Relaxed structures: Sn3Ge2Si

In Sn3Ge2Si, every Si atom was replaced by C or Pb. Each began in the structure of Sn3Ge2Si, and the atoms and the lattice relaxed within its symmetry.

Sn3Ge2C (P3m1), unstable to distortion according to a learned potential, relaxed in PBE (Quantum ESPRESSO):
{"group": "P3m1", "cell": {"a": 3.561, "c": 13.074}, "sites": [["C", "1a", 0, 0, 0.1235], ["Ge", "1a", 0, 0, 0.2719], ["Ge", "1c", "2/3", "1/3", 0.3758], ["Sn", "1b", "1/3", "2/3", 0.0585], ["Sn", "1b", "1/3", "2/3", 0.8322], ["Sn", "1c", "2/3", "1/3", 0.5881]]}
